Relaxed structures: Sc2ZnGa

Films of Sc2ZnGa with (110) faces were cut to different thicknesses. Each has the bulk's composition, and bare surfaces. The in-plane lattice was held at the bulk's, and all atoms relaxed.

The (110) surface of Sc2ZnGa (Fm-3m), 4.7 Å film, relaxed in r2SCAN:
8
Lattice="4.7103 0 0 0 6.6613 0 0 0 15.3347" pbc="T T F"
Sc 0 1.658 6.32
Sc 0 5.003 6.32
Ga 2.355 0 6.676
Zn 2.355 3.331 6.684
Zn 0 0 8.651
Ga 0 3.331 8.659
Sc 2.355 1.672 9.015
Sc 2.355 4.989 9.015

The (110) surface of Sc2ZnGa (Fm-3m), 4.7 Å film, relaxed in PBEsol:
8
Lattice="4.6684 0 0 0 6.6021 0 0 0 15.3347" pbc="T T F"
Sc 0 1.645 6.333
Sc 0 4.957 6.333
Ga 2.334 0 6.679
Zn 2.334 3.301 6.709
Zn 0 0 8.626
Ga 0 3.301 8.656
Sc 2.334 1.656 9.002
Sc 2.334 4.946 9.002

The (110) surface of Sc2ZnGa (Fm-3m), 7.0 Å film, relaxed in r2SCAN:
12
Lattice="4.7103 0 0 0 6.6613 0 0 0 17.6695" pbc="T T F"
Ga 2.355 0 6.453
Sc 0 1.648 6.489
Zn 2.355 3.331 6.509
Sc 0 5.013 6.489
Zn 0 0 8.835
Sc 2.355 1.68 8.835
Ga 0 3.331 8.835
Sc 2.355 4.982 8.835
Ga 2.355 0 11.217
Sc 0 1.648 11.18
Zn 2.355 3.331 11.16
Sc 0 5.013 11.18

The (110) surface of Sc2ZnGa (Fm-3m), 7.0 Å film, relaxed in PBEsol:
12
Lattice="4.6684 0 0 0 6.6021 0 0 0 17.6695" pbc="T T F"
Ga 2.334 0 6.474
Sc 0 1.635 6.519
Zn 2.334 3.301 6.542
Sc 0 4.967 6.519
Zn 0 0 8.835
Sc 2.334 1.662 8.835
Ga 0 3.301 8.835
Sc 2.334 4.94 8.835
Zn 2.334 3.301 11.128
Ga 2.334 0 11.196
Sc 0 1.635 11.15
Sc 0 4.967 11.15

The (110) surface of Sc2ZnGa (Fm-3m), 9.3 Å film, relaxed in r2SCAN:
16
Lattice="4.7103 0 0 0 6.6613 0 0 0 20.0042" pbc="T T F"
Sc 0 1.663 6.388
Sc 0 4.998 6.388
Ga 2.355 0 6.524
Zn 2.355 3.331 6.538
Zn 0 0 8.737
Ga 0 3.331 8.738
Sc 2.355 1.672 8.907
Sc 2.355 4.99 8.907
Sc 0 1.659 11.097
Sc 0 5.002 11.097
Ga 2.355 0 11.266
Zn 2.355 3.331 11.267
Zn 0 0 13.466
Ga 0 3.331 13.48
Sc 2.355 1.668 13.616
Sc 2.355 4.994 13.616

The (110) surface of Sc2ZnGa (Fm-3m), 9.3 Å film, relaxed in PBEsol:
16
Lattice="4.6684 0 0 0 6.6021 0 0 0 20.0042" pbc="T T F"
Sc 0 1.646 6.423
Sc 0 4.957 6.423
Ga 2.334 0 6.555
Zn 2.334 3.301 6.595
Zn 0 0 8.746
Ga 0 3.301 8.745
Sc 2.334 1.654 8.922
Sc 2.334 4.948 8.922
Sc 0 1.647 11.082
Sc 0 4.955 11.082
Ga 2.334 0 11.259
Zn 2.334 3.301 11.259
Zn 0 0 13.409
Ga 0 3.301 13.449
Sc 2.334 1.655 13.581
Sc 2.334 4.947 13.581

The (110) surface of Sc2ZnGa (Fm-3m), 11.7 Å film, relaxed in r2SCAN:
20
Lattice="4.7103 0 0 0 6.6613 0 0 0 22.3389" pbc="T T F"
Sc 0 1.656 6.414
Sc 0 5.005 6.414
Ga 2.355 0 6.468
Zn 2.355 3.331 6.486
Zn 0 0 8.796
Sc 2.355 1.675 8.84
Ga 0 3.331 8.793
Sc 2.355 4.987 8.84
Ga 2.355 0 11.169
Sc 0 1.671 11.169
Zn 2.355 3.331 11.169
Sc 0 4.991 11.169
Zn 0 0 13.543
Sc 2.355 1.675 13.499
Ga 0 3.331 13.546
Sc 2.355 4.987 13.499
Ga 2.355 0 15.87
Sc 0 1.656 15.925
Zn 2.355 3.331 15.853
Sc 0 5.005 15.925

The (110) surface of Sc2ZnGa (Fm-3m), 11.7 Å film, relaxed in PBEsol:
20
Lattice="4.6684 0 0 0 6.6021 0 0 0 22.3389" pbc="T T F"
Ga 2.334 0 6.501
Sc 0 1.637 6.467
Sc 0 4.966 6.467
Zn 2.334 3.301 6.558
Zn 0 0 8.823
Ga 0 3.301 8.815
Sc 2.334 1.657 8.862
Sc 2.334 4.945 8.862
Ga 2.334 0 11.169
Sc 0 1.659 11.169
Zn 2.334 3.301 11.169
Sc 0 4.944 11.169
Zn 0 0 13.516
Sc 2.334 1.657 13.477
Ga 0 3.301 13.524
Sc 2.334 4.945 13.477
Ga 2.334 0 15.838
Zn 2.334 3.301 15.781
Sc 0 1.637 15.872
Sc 0 4.966 15.872
